Relaxed structures: Lu2Si2O7

The amount of Sc in Lu2Si2O7 was varied, by putting it in place of one Lu atom in cells of 55, 33 and 22 atoms. In each cell the atoms and the lattice relaxed.

Lu2Si2O7 (C2/m), relaxed in r2SCAN+SOC:
{"group": "C2/m", "cell": {"a": 6.755, "b": 8.826, "c": 4.727, "beta": 102.1}, "sites": [["Lu", "4g", 0, 0.3075, 0], ["O", "2c", 0, 0, 0.5], ["O", "4i", 0.1153, 0.5, 0.2846], ["O", "8j", 0.2363, 0.1516, 0.2196], ["Si", "4i", 0.22, 0, 0.4113]]}

Sc substituting for Lu in Lu2Si2O7 (C2/m), 10% Sc, relaxed in HSE06:
{"group": "C2", "cell": {"a": 18.681, "b": 8.833, "c": 9.008, "beta": 112.37}, "sites": [["Lu", "2a", 0, 0.9108, 0], ["Lu", "4c", 0.0991, 0.4053, 0.3956], ["Lu", "4c", 0.0995, 0.7904, 0.398], ["Lu", "4c", 0.1992, 0.9074, 0.799], ["Lu", "4c", 0.2018, 0.2923, 0.7995], ["O", "2b", 0, 0.1158, 0.5], ["O", "4c", 0.0073, 0.2526, 0.2454], ["O", "4c", 0.0089, 0.9512, 0.2577], ["O", "4c", 0.0195, 0.5975, 0.3641], ["O", "4c", 0.0791, 0.1069, 0.0374], ["O", "4c", 0.0867, 0.4443, 0.1334], ["O", "4c", 0.0892, 0.7482, 0.1418], ["O", "4c", 0.1024, 0.6031, 0.8976], ["O", "4c", 0.1082, 0.7507, 0.6513], ["O", "4c", 0.1095, 0.4472, 0.6534], ["O", "4c", 0.1202, 0.1015, 0.7645], ["O", "4c", 0.1795, 0.597, 0.4329], ["O", "4c", 0.1905, 0.9478, 0.5428], ["O", "4c", 0.1914, 0.2504, 0.5437], ["O", "4c", 0.2011, 0.101, 0.2999], ["O", "4c", 0.2063, 0.9489, 0.0538], ["O", "4c", 0.2098, 0.2516, 0.0544], ["O", "4c", 0.2185, 0.5966, 0.1656], ["Sc", "2a", 0, 0.2879, 0], ["Si", "4c", 0.0265, 0.1043, 0.6948], ["Si", "4c", 0.0743, 0.5986, 0.7038], ["Si", "4c", 0.1244, 0.5968, 0.0897], ["Si", "4c", 0.1731, 0.1026, 0.1054], ["Si", "4c", 0.2266, 0.0987, 0.4937]]}

Sc substituting for Lu in Lu2Si2O7 (C2/m), 10% Sc, relaxed in PBEsol:
{"group": "C2", "cell": {"a": 18.694, "b": 8.783, "c": 8.984, "beta": 112.52}, "sites": [["Lu", "2a", 0, 0.9102, 0], ["Lu", "4c", 0.0991, 0.4047, 0.3955], ["Lu", "4c", 0.0995, 0.7911, 0.3977], ["Lu", "4c", 0.1992, 0.9066, 0.7989], ["Lu", "4c", 0.2017, 0.2931, 0.7994], ["O", "2b", 0, 0.116, 0.5], ["O", "4c", 0.0071, 0.2544, 0.2443], ["O", "4c", 0.0087, 0.9494, 0.2562], ["O", "4c", 0.0205, 0.5975, 0.3657], ["O", "4c", 0.0783, 0.1063, 0.0359], ["O", "4c", 0.087, 0.4429, 0.135], ["O", "4c", 0.0895, 0.7501, 0.1428], ["O", "4c", 0.103, 0.6032, 0.8977], ["O", "4c", 0.1079, 0.7526, 0.6499], ["O", "4c", 0.1092, 0.4453, 0.6518], ["O", "4c", 0.1212, 0.1014, 0.7667], ["O", "4c", 0.1784, 0.597, 0.4304], ["O", "4c", 0.1906, 0.946, 0.5439], ["O", "4c", 0.1915, 0.2522, 0.5447], ["O", "4c", 0.2016, 0.1009, 0.3], ["O", "4c", 0.2063, 0.947, 0.0525], ["O", "4c", 0.2095, 0.2534, 0.053], ["O", "4c", 0.2198, 0.5968, 0.1681], ["Sc", "2a", 0, 0.2886, 0], ["Si", "4c", 0.027, 0.1042, 0.6963], ["Si", "4c", 0.0738, 0.5986, 0.7023], ["Si", "4c", 0.1251, 0.5969, 0.0914], ["Si", "4c", 0.1728, 0.1024, 0.1039], ["Si", "4c", 0.2271, 0.0987, 0.4954]]}

Sc substituting for Lu in Lu2Si2O7 (C2/m), 10% Sc, relaxed in r2SCAN:
{"group": "C2", "cell": {"a": 18.668, "b": 8.794, "c": 9.001, "beta": 112.34}, "sites": [["Lu", "2a", 0, 0.9101, 0], ["Lu", "4c", 0.0991, 0.4048, 0.3957], ["Lu", "4c", 0.0995, 0.7911, 0.3979], ["Lu", "4c", 0.1992, 0.9066, 0.799], ["Lu", "4c", 0.2017, 0.2929, 0.7994], ["O", "2b", 0, 0.1156, 0.5], ["O", "4c", 0.007, 0.2534, 0.2452], ["O", "4c", 0.0086, 0.9505, 0.257], ["O", "4c", 0.0198, 0.5975, 0.364], ["O", "4c", 0.0789, 0.1062, 0.0374], ["O", "4c", 0.0872, 0.4439, 0.1344], ["O", "4c", 0.0896, 0.7491, 0.1424], ["O", "4c", 0.1027, 0.6034, 0.8977], ["O", "4c", 0.1078, 0.7515, 0.6505], ["O", "4c", 0.1091, 0.4465, 0.6527], ["O", "4c", 0.1205, 0.1013, 0.7647], ["O", "4c", 0.1792, 0.5971, 0.4325], ["O", "4c", 0.1908, 0.9471, 0.5433], ["O", "4c", 0.1917, 0.2511, 0.5442], ["O", "4c", 0.2014, 0.1009, 0.2999], ["O", "4c", 0.2062, 0.948, 0.0531], ["O", "4c", 0.2094, 0.2522, 0.0537], ["O", "4c", 0.2191, 0.5968, 0.1661], ["Sc", "2a", 0, 0.2885, 0], ["Si", "4c", 0.0268, 0.1042, 0.695], ["Si", "4c", 0.074, 0.5987, 0.7037], ["Si", "4c", 0.1249, 0.597, 0.0901], ["Si", "4c", 0.173, 0.1023, 0.1052], ["Si", "4c", 0.2269, 0.0987, 0.494]]}

Sc substituting for Lu in Lu2Si2O7 (C2/m), 10% Sc, relaxed in r2SCAN+SOC:
{"group": "C2", "cell": {"a": 18.664, "b": 8.79, "c": 8.999, "beta": 112.36}, "sites": [["Lu", "2a", 0, 0.91, 0], ["Lu", "4c", 0.0991, 0.4048, 0.3957], ["Lu", "4c", 0.0995, 0.7911, 0.3979], ["Lu", "4c", 0.1992, 0.9066, 0.799], ["Lu", "4c", 0.2017, 0.2929, 0.7994], ["O", "2b", 0, 0.1154, 0.5], ["O", "4c", 0.007, 0.2534, 0.2453], ["O", "4c", 0.0086, 0.9504, 0.2569], ["O", "4c", 0.0198, 0.5976, 0.364], ["O", "4c", 0.0789, 0.1061, 0.0373], ["O", "4c", 0.0872, 0.4439, 0.1346], ["O", "4c", 0.0896, 0.7492, 0.1425], ["O", "4c", 0.1027, 0.6033, 0.8978], ["O", "4c", 0.1078, 0.7516, 0.6505], ["O", "4c", 0.1091, 0.4465, 0.6527], ["O", "4c", 0.1206, 0.1013, 0.7648], ["O", "4c", 0.1791, 0.5971, 0.4324], ["O", "4c", 0.1908, 0.947, 0.5433], ["O", "4c", 0.1916, 0.2512, 0.5442], ["O", "4c", 0.2014, 0.1009, 0.2999], ["O", "4c", 0.2062, 0.948, 0.0531], ["O", "4c", 0.2094, 0.2523, 0.0537], ["O", "4c", 0.2191, 0.5968, 0.1662], ["Sc", "2a", 0, 0.2885, 0], ["Si", "4c", 0.0268, 0.1041, 0.695], ["Si", "4c", 0.074, 0.5987, 0.7037], ["Si", "4c", 0.1249, 0.5971, 0.0902], ["Si", "4c", 0.173, 0.1023, 0.1052], ["Si", "4c", 0.2269, 0.0987, 0.494]]}

Sc substituting for Lu in Lu2Si2O7 (C2/m), 16.7% Sc, relaxed in HSE06:
{"group": "C2", "cell": {"a": 12.688, "b": 8.804, "c": 7.354, "beta": 94.48}, "sites": [["Lu", "2a", 0, 0.6412, 0], ["Lu", "4c", 0.1649, 0.1393, 0.6719], ["Lu", "4c", 0.1658, 0.5247, 0.6628], ["O", "2b", 0, 0.8296, 0.5], ["O", "4c", 0.0002, 0.1784, 0.7835], ["O", "4c", 0.0059, 0.4822, 0.7698], ["O", "4c", 0.0548, 0.8384, 0.1699], ["O", "4c", 0.1084, 0.3276, 0.4942], ["O", "4c", 0.1546, 0.9861, 0.9051], ["O", "4c", 0.1613, 0.6822, 0.8957], ["O", "4c", 0.1716, 0.6803, 0.4295], ["O", "4c", 0.1723, 0.9835, 0.4397], ["O", "4c", 0.1723, 0.3472, 0.1725], ["O", "4c", 0.2231, 0.3336, 0.839], ["Sc", "2a", 0, 0.0206, 0], ["Si", "4c", 0.0656, 0.3315, 0.28], ["Si", "4c", 0.1028, 0.8335, 0.381], ["Si", "4c", 0.2274, 0.836, 0.9513]]}

Sc substituting for Lu in Lu2Si2O7 (C2/m), 16.7% Sc, relaxed in PBEsol:
{"group": "C2", "cell": {"a": 12.671, "b": 8.757, "c": 7.341, "beta": 94.23}, "sites": [["Lu", "2a", 0, 0.6404, 0], ["Lu", "4c", 0.1648, 0.1386, 0.6717], ["Lu", "4c", 0.1659, 0.5255, 0.663], ["O", "2b", 0, 0.8287, 0.5], ["O", "4c", 0.0011, 0.1771, 0.7823], ["O", "4c", 0.0065, 0.4842, 0.7689], ["O", "4c", 0.0552, 0.8378, 0.1673], ["O", "4c", 0.108, 0.3279, 0.4973], ["O", "4c", 0.1543, 0.9879, 0.9057], ["O", "4c", 0.1608, 0.6803, 0.8965], ["O", "4c", 0.1724, 0.3477, 0.1732], ["O", "4c", 0.1726, 0.6783, 0.4289], ["O", "4c", 0.1728, 0.9851, 0.4388], ["O", "4c", 0.2233, 0.3336, 0.8364], ["Sc", "2a", 0, 0.0214, 0], ["Si", "4c", 0.065, 0.3317, 0.2818], ["Si", "4c", 0.1034, 0.8331, 0.3797], ["Si", "4c", 0.227, 0.8359, 0.9527]]}

Sc substituting for Lu in Lu2Si2O7 (C2/m), 16.7% Sc, relaxed in r2SCAN:
{"group": "C2", "cell": {"a": 12.678, "b": 8.768, "c": 7.353, "beta": 94.5}, "sites": [["Lu", "2a", 0, 0.6404, 0], ["Lu", "4c", 0.1649, 0.1386, 0.6717], ["Lu", "4c", 0.1659, 0.5254, 0.6631], ["O", "2b", 0, 0.8289, 0.5], ["O", "4c", 0.0005, 0.1781, 0.7821], ["O", "4c", 0.006, 0.4832, 0.7688], ["O", "4c", 0.0547, 0.8377, 0.1694], ["O", "4c", 0.1085, 0.3279, 0.4952], ["O", "4c", 0.1549, 0.9869, 0.9058], ["O", "4c", 0.1613, 0.6815, 0.8965], ["O", "4c", 0.172, 0.6794, 0.4289], ["O", "4c", 0.1723, 0.3475, 0.1729], ["O", "4c", 0.1723, 0.984, 0.4388], ["O", "4c", 0.2227, 0.3335, 0.8384], ["Sc", "2a", 0, 0.0212, 0], ["Si", "4c", 0.0656, 0.3318, 0.281], ["Si", "4c", 0.1027, 0.8331, 0.3806], ["Si", "4c", 0.2278, 0.836, 0.9518]]}

Sc substituting for Lu in Lu2Si2O7 (C2/m), 16.7% Sc, relaxed in r2SCAN+SOC:
{"group": "C2", "cell": {"a": 12.677, "b": 8.764, "c": 7.35, "beta": 94.49}, "sites": [["Lu", "2a", 0, 0.6404, 0], ["Lu", "4c", 0.1649, 0.1387, 0.6717], ["Lu", "4c", 0.1659, 0.5254, 0.6631], ["O", "2b", 0, 0.8291, 0.5], ["O", "4c", 0.0006, 0.1781, 0.782], ["O", "4c", 0.006, 0.4833, 0.7688], ["O", "4c", 0.0547, 0.8376, 0.1693], ["O", "4c", 0.1085, 0.3279, 0.4953], ["O", "4c", 0.155, 0.9869, 0.9057], ["O", "4c", 0.1612, 0.6815, 0.8965], ["O", "4c", 0.172, 0.6794, 0.429], ["O", "4c", 0.1722, 0.3473, 0.1729], ["O", "4c", 0.1724, 0.9841, 0.4388], ["O", "4c", 0.2228, 0.3335, 0.8383], ["Sc", "2a", 0, 0.0213, 0], ["Si", "4c", 0.0656, 0.3318, 0.2811], ["Si", "4c", 0.1027, 0.8331, 0.3806], ["Si", "4c", 0.2278, 0.836, 0.9518]]}

Sc substituting for Lu in Lu2Si2O7 (C2/m), 25% Sc, relaxed in HSE06:
22
Lattice="6.7023 0 -0.0194 -2.368 -4.3863 -4.6015 -2.368 4.3863 -4.6015" pbc="T T T"
O -0.884 -0.024 -7.911
Si -3.625 -0.013 -7.329
O 1.5 -0.125 -6.98
Si -0.053 0.003 -6.511
O -2.84 0.04 -5.915
O 2.972 -3.048 -5.63
O -0.382 -1.303 -5.596
O -0.276 1.366 -5.631
O 2.869 3.05 -5.605
Lu 0.983 -2.698 -4.611
Lu -2.368 -1.668 -4.602
Lu -2.368 1.728 -4.602
Sc 0.983 2.744 -4.611
O -1.005 -3.048 -3.592
O 2.348 -1.303 -3.626
O 2.243 1.366 -3.592
O -0.903 3.05 -3.617
O 4.806 0.04 -3.308
Si 2.02 0.003 -2.712
O 0.466 -0.125 -2.242
Si 5.592 -0.013 -1.894
O 2.851 -0.024 -1.312

Sc substituting for Lu in Lu2Si2O7 (C2/m), 25% Sc, relaxed in PBEsol:
22
Lattice="6.6787 0 -0.0182 -2.3604 -4.3636 -4.6069 -2.3604 4.3636 -4.6069" pbc="T T T"
O -0.901 -0.021 -7.928
Si -3.602 -0.012 -7.334
O 1.492 -0.125 -6.986
Si -0.069 0.004 -6.519
O -2.813 0.04 -5.912
O 2.951 -3.016 -5.636
O -0.392 -1.314 -5.603
O -0.293 1.372 -5.63
O 2.853 3.019 -5.609
Lu 0.979 -2.677 -4.616
Lu -2.36 -1.666 -4.607
Lu -2.36 1.724 -4.607
Sc 0.979 2.723 -4.616
O -0.993 -3.016 -3.596
O 2.35 -1.314 -3.629
O 2.25 1.372 -3.602
O -0.895 3.019 -3.623
O 4.77 0.04 -3.32
Si 2.027 0.004 -2.713
O 0.466 -0.125 -2.246
Si 5.56 -0.012 -1.898
O 2.859 -0.021 -1.303

Sc substituting for Lu in Lu2Si2O7 (C2/m), 25% Sc, relaxed in r2SCAN:
22
Lattice="6.7025 0 -0.0172 -2.3695 -4.3691 -4.5998 -2.3695 4.3691 -4.5998" pbc="T T T"
O -0.89 -0.019 -7.911
Si -3.628 -0.012 -7.32
O 1.496 -0.125 -6.974
Si -0.06 0.003 -6.511
O -2.841 0.04 -5.907
O 2.966 -3.031 -5.63
O -0.391 -1.306 -5.598
O -0.289 1.365 -5.628
O 2.867 3.032 -5.607
Lu 0.982 -2.68 -4.608
Lu -2.369 -1.667 -4.6
Lu -2.369 1.726 -4.6
Sc 0.982 2.729 -4.608
O -1.002 -3.031 -3.587
O 2.354 -1.306 -3.619
O 2.252 1.365 -3.588
O -0.903 3.032 -3.61
O 4.804 0.04 -3.31
Si 2.023 0.003 -2.706
O 0.468 -0.125 -2.243
Si 5.591 -0.012 -1.897
O 2.853 -0.019 -1.306

Sc substituting for Lu in Lu2Si2O7 (C2/m), 25% Sc, relaxed in r2SCAN+SOC:
22
Lattice="6.7002 0 -0.018 -2.3682 -4.3675 -4.5989 -2.3682 4.3675 -4.5989" pbc="T T T"
O -0.889 -0.019 -7.91
Si -3.626 -0.012 -7.319
O 1.496 -0.123 -6.972
Si -0.06 0.003 -6.51
O -2.838 0.039 -5.906
O 2.965 -3.029 -5.629
O -0.39 -1.306 -5.597
O -0.289 1.364 -5.627
O 2.868 3.03 -5.606
Lu 0.982 -2.679 -4.608
Lu -2.368 -1.667 -4.599
Lu -2.368 1.725 -4.599
Sc 0.982 2.727 -4.608
O -1.001 -3.029 -3.587
O 2.354 -1.306 -3.619
O 2.253 1.364 -3.589
O -0.904 3.03 -3.61
O 4.802 0.039 -3.31
Si 2.024 0.003 -2.706
O 0.468 -0.123 -2.244
Si 5.59 -0.012 -1.897
O 2.853 -0.019 -1.306
